Relaxed structures: Cu2C

In Cu2C, every Cu atom was replaced by Zn or Au. Each began in the structure of Cu2C, and the atoms and the lattice relaxed within its symmetry.

Cu2C (Pnnm), unstable to distortion according to a learned potential, relaxed in AM05 (SIESTA):
{"group": "Pnnm", "cell": {"a": 4.13, "b": 4.648, "c": 3.242}, "sites": [["C", "2a", 0, 0, 0], ["Cu", "4g", 0.1378, 0.2332, 0.5]]}

Zn2C (Pnnm), relaxed in AM05 (SIESTA):
{"group": "Pnnm", "cell": {"a": 4.719, "b": 4.741, "c": 3.255}, "sites": [["C", "2a", 0, 0, 0], ["Zn", "4g", 0.2021, 0.1987, 0.5]]}

Au2C (P42/mnm), unstable to distortion according to a learned potential, relaxed in PBEsol (GPAW):
{"group": "P4_2/mnm", "cell": {"a": 4.98, "c": 3.678}, "sites": [["Au", "4g", 0.1976, 0.1976, 0.5], ["C", "2a", 0, 0, 0]]}

Zn2C (Pnnm), held on the lattice of Cu2C, relaxed in PBEsol (GPAW):
{"group": "Pnnm", "cell": {"a": 4.125, "b": 4.684, "c": 3.268}, "sites": [["C", "2a", 0, 0, 0], ["Zn", "4g", 0.1311, 0.2404, 0.5]]}

Zn2C (Pnnm), held on the lattice of Cu2C, relaxed in AM05 (SIESTA):
{"group": "Pnnm", "cell": {"a": 4.13, "b": 4.649, "c": 3.242}, "sites": [["C", "2a", 0, 0, 0], ["Zn", "4g", 0.126, 0.2456, 0.5]]}
